Relaxed structures: Hf6C5

One point defect at a time was put into Hf6C5: Hf vacancy (site 1 of 2); Hf vacancy (site 2 of 2); H interstitial. The perfect cell has 33 atoms. Its lattice was held, and the atoms relaxed.

A neutral Hf vacancy (site 1 of 2) in Hf6C5 (C2/m), 33-atom cell, relaxed in r2SCAN:
32
Lattice="-0.9381 -4.9183 -5.3643 -0.9381 4.9183 -5.3643 7.5985 0 -5.3577" pbc="T T T"
Hf 3.778 0 -14.64
C 1.932 0 -13.401
Hf 5.667 -3.154 -12.084
Hf 5.667 3.154 -12.084
Hf 1.95 -3.204 -9.374
Hf 4.819 -1.703 -9.394
Hf 4.819 1.703 -9.394
Hf 1.95 3.204 -9.374
Hf -0.911 -1.658 -9.294
Hf 1.849 0 -9.329
Hf -0.911 1.658 -9.294
C 5.638 -3.196 -8.096
C 2.863 -1.643 -8.052
C 0.141 0 -8.093
C 5.711 0 -8.069
C 2.863 1.643 -8.052
C 5.638 3.196 -8.096
C 0.006 -3.254 -8.024
C 0.006 3.254 -8.024
Hf 3.761 -3.184 -6.757
Hf 3.906 0 -6.778
Hf 3.761 3.184 -6.757
Hf 0.867 -1.686 -6.691
Hf 0.867 1.686 -6.691
C 1.917 -3.279 -5.367
C 4.752 -1.653 -5.377
C 4.752 1.653 -5.377
C 1.917 3.279 -5.367
C -0.889 -1.746 -5.293
C -0.889 1.746 -5.293
Hf -0.093 0 -3.99
Hf 1.988 0 -1.401

A neutral Hf vacancy (site 1 of 2) in Hf6C5 (C2/m), 33-atom cell, relaxed in PBEsol:
32
Lattice="-0.9315 -4.8829 -5.3275 -0.9315 4.8829 -5.3275 7.5409 0 -5.3202" pbc="T T T"
Hf 3.749 0 -14.55
C 1.917 0 -13.309
Hf 5.627 -3.145 -12
Hf 5.627 3.145 -12
C 0.969 -1.626 -10.657
C 0.969 1.626 -10.657
Hf 1.932 -3.19 -9.309
Hf 4.776 -1.684 -9.327
Hf 1.838 0 -9.268
Hf 4.776 1.684 -9.327
Hf 1.932 3.19 -9.309
Hf -0.907 -1.645 -9.235
Hf -0.907 1.645 -9.235
C 0.006 -3.232 -7.972
C 5.601 -3.179 -8.035
C 2.839 -1.632 -7.996
C 0.128 0 -8.034
C 5.667 0 -8.01
C 2.839 1.632 -7.996
C 0.006 3.232 -7.972
C 5.601 3.179 -8.035
Hf 3.738 -3.169 -6.707
Hf 3.866 0 -6.725
Hf 3.738 3.169 -6.707
Hf 0.87 -1.671 -6.647
Hf 0.87 1.671 -6.647
C -0.888 -1.723 -5.263
C 4.717 -1.638 -5.336
C 4.717 1.638 -5.336
C -0.888 1.723 -5.263
Hf -0.083 0 -3.965
Hf 1.966 0 -1.388

A neutral Hf vacancy (site 2 of 2) in Hf6C5 (C2/m), 33-atom cell, relaxed in r2SCAN:
32
Lattice="-0.9381 -4.9183 -5.3643 -0.9381 4.9183 -5.3643 7.5985 0 -5.3577" pbc="T T T"
Hf 3.731 -0.001 -14.673
C 4.762 -1.635 -13.398
Hf 5.839 0.013 -12.152
Hf 5.669 -3.201 -12.082
Hf 5.725 3.198 -12.092
C 1.054 -1.557 -10.662
C 0.972 1.649 -10.699
C 6.564 1.622 -10.668
C 3.812 3.278 -10.719
Hf 1.95 -3.192 -9.37
Hf 4.801 -1.709 -9.36
Hf 4.796 1.72 -9.364
Hf 1.815 0.029 -9.254
Hf -0.854 1.724 -9.33
Hf 1.939 3.185 -9.318
C -0.051 -0.097 -8.123
C 2.958 1.631 -8.09
C 5.723 -3.267 -8.037
C 2.857 -1.64 -8.018
C 5.714 -0.008 -8.03
C 2.856 4.903 -8.027
Hf 3.904 -0.001 -6.764
Hf 1.043 4.852 -6.763
Hf 3.758 -3.206 -6.71
Hf 0.896 -1.713 -6.737
Hf 3.726 3.178 -6.71
C -0.936 -1.63 -5.383
C 4.747 1.643 -5.362
Hf 0.073 3.173 -4.077
Hf -0.101 0.024 -3.986
C 0.925 -1.559 -2.764
C 0.957 1.648 -2.708

A neutral Hf vacancy (site 2 of 2) in Hf6C5 (C2/m), 33-atom cell, relaxed in PBEsol:
32
Lattice="-0.9315 -4.8829 -5.3275 -0.9315 4.8829 -5.3275 7.5409 0 -5.3202" pbc="T T T"
Hf 3.71 0 -14.579
C 4.727 -1.626 -13.307
Hf 5.784 0.012 -12.062
Hf 5.63 -3.186 -11.997
Hf 5.678 3.183 -12.009
C 1.037 -1.555 -10.596
C 0.964 1.635 -10.627
C 6.525 1.609 -10.595
C 3.781 3.254 -10.645
Hf 1.934 -3.175 -9.303
Hf 4.761 -1.692 -9.297
Hf -0.857 1.704 -9.271
Hf 4.758 1.7 -9.3
Hf 1.926 3.165 -9.255
Hf 1.808 0.028 -9.199
C -0.044 -0.09 -8.057
C 5.677 -3.242 -7.982
C 2.834 -1.628 -7.966
C 5.669 -0.006 -7.977
C 2.927 1.621 -8.03
C 2.832 4.87 -7.977
Hf 3.734 -3.19 -6.666
Hf 0.892 -1.697 -6.69
Hf 3.868 0 -6.715
Hf 3.706 3.165 -6.665
Hf 1.028 4.827 -6.712
C -0.929 -1.615 -5.342
C 4.71 1.63 -5.325
Hf -0.094 0.023 -3.962
Hf 0.063 3.16 -4.043
C 0.921 -1.56 -2.735
C 0.949 1.636 -2.685

A neutral H interstitial in Hf6C5 (C2/m), 33-atom cell, relaxed in r2SCAN:
{"group": "C2/m", "cell": {"a": 10.891, "b": 9.837, "c": 9.297, "beta": 115.27}, "sites": [["C", "2a", 0, 0, 0], ["C", "4g", 0, 0.3321, 0], ["C", "4h", 0, 0.3329, 0.5], ["C", "4i", 0.167, 0.5, 0.3334], ["C", "8j", 0.1663, 0.1675, 0.3334], ["C", "8j", 0.1666, 0.1668, 0.833], ["H", "2c", 0, 0, 0.5], ["Hf", "4i", 0.0006, 0, 0.2368], ["Hf", "4i", 0.1664, 0.5, 0.0944], ["Hf", "4i", 0.1669, 0.5, 0.5722], ["Hf", "8j", 0.0043, 0.3262, 0.2549], ["Hf", "8j", 0.1623, 0.1741, 0.0781], ["Hf", "8j", 0.1727, 0.1754, 0.5893]]}

A neutral H interstitial in Hf6C5 (C2/m), 33-atom cell, relaxed in PBEsol:
{"group": "C2/m", "cell": {"a": 10.817, "b": 9.766, "c": 9.229, "beta": 115.29}, "sites": [["C", "2a", 0, 0, 0], ["C", "4g", 0, 0.332, 0], ["C", "4h", 0, 0.3332, 0.5], ["C", "4i", 0.1668, 0.5, 0.3333], ["C", "8j", 0.1663, 0.1676, 0.3334], ["C", "8j", 0.1667, 0.1667, 0.8332], ["H", "2c", 0, 0, 0.5], ["Hf", "4i", 0.0006, 0, 0.2383], ["Hf", "4i", 0.1663, 0.5, 0.0935], ["Hf", "4i", 0.1669, 0.5, 0.5731], ["Hf", "8j", 0.004, 0.3268, 0.2545], ["Hf", "8j", 0.1626, 0.1733, 0.0787], ["Hf", "8j", 0.1721, 0.1745, 0.5886]]}
